Relaxed structures: Cd3SnSe4

In Cd3SnSe4, one Sn atom in 4 was replaced by Li, Ga or Tl. All runs used one cell of 32 atoms, in which the atoms and the lattice relaxed.

Cd3SnSe4 (I-42m), relaxed in r2SCAN+D3(BJ):
{"group": "I-42m", "cell": {"a": 6.276, "c": 12.447}, "sites": [["Cd", "2a", 0, 0, 0], ["Cd", "4d", 0, 0.5, 0.25], ["Se", "8i", 0.2331, 0.2331, 0.1326], ["Sn", "2b", 0, 0, 0.5]]}

Li substituting for Sn in Cd3SnSe4 (I-42m), 1 in 4, spin-polarized, relaxed in r2SCAN:
{"group": "I-4m2", "cell": {"a": 8.779, "c": 24.795}, "sites": [["Cd", "4e", 0, 0, 0.2463], ["Cd", "4f", 0, 0.5, 0.5071], ["Cd", "16j", 0.2414, 0.2477, 0.621], ["Li", "2b", 0, 0, 0.5], ["Se", "8i", 0, 0.2363, 0.3143], ["Se", "8i", 0, 0.2376, 0.8194], ["Se", "8i", 0, 0.2402, 0.559], ["Se", "8i", 0, 0.2654, 0.0631], ["Sn", "2a", 0, 0, 0], ["Sn", "2c", 0, 0.5, 0.25], ["Sn", "2d", 0, 0.5, 0.75]]}

Li substituting for Sn in Cd3SnSe4 (I-42m), 1 in 4, spin-polarized, relaxed in PBEsol:
{"group": "I-4m2", "cell": {"a": 8.702, "c": 24.605}, "sites": [["Cd", "4e", 0, 0, 0.2475], ["Cd", "4f", 0, 0.5, 0.5073], ["Cd", "16j", 0.241, 0.2487, 0.6211], ["Li", "2b", 0, 0, 0.5], ["Se", "8i", 0, 0.2359, 0.3155], ["Se", "8i", 0, 0.2367, 0.819], ["Se", "8i", 0, 0.2397, 0.5586], ["Se", "8i", 0, 0.2644, 0.0626], ["Sn", "2a", 0, 0, 0], ["Sn", "2c", 0, 0.5, 0.25], ["Sn", "2d", 0, 0.5, 0.75]]}

Li substituting for Sn in Cd3SnSe4 (I-42m), 1 in 4, spin-polarized, relaxed in r2SCAN+D3(BJ):
{"group": "I-4m2", "cell": {"a": 8.731, "c": 24.65}, "sites": [["Cd", "4e", 0, 0, 0.2458], ["Cd", "4f", 0, 0.5, 0.5074], ["Cd", "16j", 0.2411, 0.2468, 0.6208], ["Li", "2b", 0, 0, 0.5], ["Se", "8i", 0, 0.2357, 0.3141], ["Se", "8i", 0, 0.2375, 0.8199], ["Se", "8i", 0, 0.2387, 0.5585], ["Se", "8i", 0, 0.266, 0.0631], ["Sn", "2a", 0, 0, 0], ["Sn", "2c", 0, 0.5, 0.25], ["Sn", "2d", 0, 0.5, 0.75]]}

Ga substituting for Sn in Cd3SnSe4 (I-42m), 1 in 4, relaxed in r2SCAN:
{"group": "I-4m2", "cell": {"a": 8.839, "c": 24.877}, "sites": [["Cd", "4e", 0, 0, 0.2444], ["Cd", "4f", 0, 0.5, 0.5001], ["Cd", "16j", 0.2433, 0.2439, 0.3773], ["Ga", "2b", 0, 0, 0.5], ["Se", "8i", 0, 0.2289, 0.3144], ["Se", "8i", 0, 0.2401, 0.8204], ["Se", "8i", 0, 0.242, 0.5575], ["Se", "8i", 0, 0.2666, 0.0664], ["Sn", "2a", 0, 0, 0], ["Sn", "2c", 0, 0.5, 0.25], ["Sn", "2d", 0, 0.5, 0.75]]}

Ga substituting for Sn in Cd3SnSe4 (I-42m), 1 in 4, relaxed in PBEsol:
{"group": "I-4m2", "cell": {"a": 8.759, "c": 24.705}, "sites": [["Cd", "4e", 0, 0, 0.2444], ["Cd", "4f", 0, 0.5, 0.0001], ["Cd", "16j", 0.2435, 0.2438, 0.3772], ["Ga", "2b", 0, 0, 0.5], ["Se", "8i", 0, 0.2291, 0.3144], ["Se", "8i", 0, 0.2402, 0.8203], ["Se", "8i", 0, 0.2426, 0.5577], ["Se", "8i", 0, 0.2661, 0.0664], ["Sn", "2a", 0, 0, 0], ["Sn", "2c", 0, 0.5, 0.25], ["Sn", "2d", 0, 0.5, 0.75]]}

Ga substituting for Sn in Cd3SnSe4 (I-42m), 1 in 4, relaxed in r2SCAN+D3(BJ):
{"group": "I-4m2", "cell": {"a": 8.801, "c": 24.737}, "sites": [["Cd", "4e", 0, 0, 0.2437], ["Cd", "4f", 0, 0.5, 0.5004], ["Cd", "16j", 0.2427, 0.2435, 0.3774], ["Ga", "2b", 0, 0, 0.5], ["Se", "8i", 0, 0.2274, 0.3143], ["Se", "8i", 0, 0.2399, 0.821], ["Se", "8i", 0, 0.2415, 0.5573], ["Se", "8i", 0, 0.2675, 0.0666], ["Sn", "2a", 0, 0, 0], ["Sn", "2c", 0, 0.5, 0.25], ["Sn", "2d", 0, 0.5, 0.75]]}

Tl substituting for Sn in Cd3SnSe4 (I-42m), 1 in 4, relaxed in r2SCAN:
{"group": "I-4m2", "cell": {"a": 8.892, "c": 25.056}, "sites": [["Cd", "4e", 0, 0, 0.2495], ["Cd", "4f", 0, 0.5, 0.0012], ["Cd", "16j", 0.2486, 0.2495, 0.6247], ["Se", "8i", 0, 0.2335, 0.316], ["Se", "8i", 0, 0.2346, 0.8164], ["Se", "8i", 0, 0.2652, 0.0665], ["Se", "8i", 0, 0.2667, 0.565], ["Sn", "2a", 0, 0, 0], ["Sn", "2c", 0, 0.5, 0.25], ["Sn", "2d", 0, 0.5, 0.75], ["Tl", "2b", 0, 0, 0.5]]}

Tl substituting for Sn in Cd3SnSe4 (I-42m), 1 in 4, relaxed in PBEsol:
{"group": "I-4m2", "cell": {"a": 8.811, "c": 24.861}, "sites": [["Cd", "4e", 0, 0, 0.2496], ["Cd", "4f", 0, 0.5, 0.0011], ["Cd", "16j", 0.2484, 0.2496, 0.6247], ["Se", "8i", 0, 0.2339, 0.316], ["Se", "8i", 0, 0.2348, 0.8164], ["Se", "8i", 0, 0.2649, 0.0665], ["Se", "8i", 0, 0.266, 0.5649], ["Sn", "2a", 0, 0, 0], ["Sn", "2c", 0, 0.5, 0.25], ["Sn", "2d", 0, 0.5, 0.75], ["Tl", "2b", 0, 0, 0.5]]}

Tl substituting for Sn in Cd3SnSe4 (I-42m), 1 in 4, relaxed in r2SCAN+D3(BJ):
{"group": "I-4m2", "cell": {"a": 8.853, "c": 24.926}, "sites": [["Cd", "4e", 0, 0, 0.2492], ["Cd", "4f", 0, 0.5, 0.0013], ["Cd", "16j", 0.2482, 0.2492, 0.6246], ["Se", "8i", 0, 0.2323, 0.3161], ["Se", "8i", 0, 0.2341, 0.8169], ["Se", "8i", 0, 0.266, 0.0668], ["Se", "8i", 0, 0.2664, 0.5648], ["Sn", "2a", 0, 0, 0], ["Sn", "2c", 0, 0.5, 0.25], ["Sn", "2d", 0, 0.5, 0.75], ["Tl", "2b", 0, 0, 0.5]]}
